Crystal record: CaPdGa2Si (Imm2)

CaPdGa2Si was modelled from CaCuGa2Si (Imm2) by replacing Cu by Pd.

Structure relaxed by r2SCAN in our DFT code. Relaxed separately: PBEsol (our DFT code).

Computing times, on virtual CPUs of a shared AMD EPYC server
Method | k-points | One run
r2SCAN (our DFT code) | 9×9×9 | 61 s on 1 CPU
PBEsol (our DFT code) | 9×9×9 | 39 s on 1 CPU
mBEEF (VASP) | 9×9×9 | not given
rSCAN (VASP) | 9×9×9 | not given
HSE12+SOC (our DFT code) | 7×7×7 | 2.4 min on 12 CPUs
HSE06 (our DFT code) | 7×7×7 | 47 s on 4 CPUs
One run is the wall time to compute the 5-atom cell from scratch, at fixed geometry with those k-points, plus any analysis of its bands, orbitals and charges, which differs between methods.

The plasma energy is the unscreened one, from the bands' slopes on the Fermi surface, which was sampled on a fine grid of its own, and not on the k-mesh. It is not the plasmon's energy, which is shifted by transitions between bands. Among metals that have been measured, Drude fits to optical data mostly come within 10% of such values for simple and noble metals. They are up to about 40% lower for transition metals and their compounds, and lower still for strongly correlated ones. The mean over directions is a root mean square. The resistivity is only the part that phonons cause in a perfect, ordered crystal, by the Boltzmann equation with harmonic phonons and no thermal expansion. In tests, half of 74 compounds measured 1.1 to 2 times r2SCAN's value, or 1.2 to 2.1 times PBEsol's, in part from their defects. A quarter measured more, carbides often several times as much, and a few about a third less than was computed. The mean over directions is the inverse of the mean conductivity, and is near a polycrystal's value.

data_CaPdGa2Si
_symmetry_space_group_name_H-M 'Imm2'
_symmetry_Int_Tables_number 44
_cell_length_a 4.085
_cell_length_b 4.182
_cell_length_c 10.658
_cell_angle_alpha 90
_cell_angle_beta 90
_cell_angle_gamma 90
loop_
_atom_site_label
_atom_site_fract_x
_atom_site_fract_y
_atom_site_fract_z
Si1 0 0 0.6133
Ca1 0 0 0.9985
Pd1 0.5 0 0.2364
Ga1 0 0 0.3852
Ga2 0 0.5 0.2481

Method | Formation energy (eV/atom) | Volume per atom (Å³) | Resistivity from phonons at 300 K (mean over directions), in μΩ cm | Drude plasma energy (mean over directions), in eV
r2SCAN | −0.616 | 18.21 | 16.5 | 4.97
PBEsol | −0.612 | 17.86 | 16.8 | 4.96

It has no band gap in r2SCAN. It has none in HSE12+SOC or HSE06 either.

At 0 K, r2SCAN finds no imaginary vibration in a supercell of 320 atoms.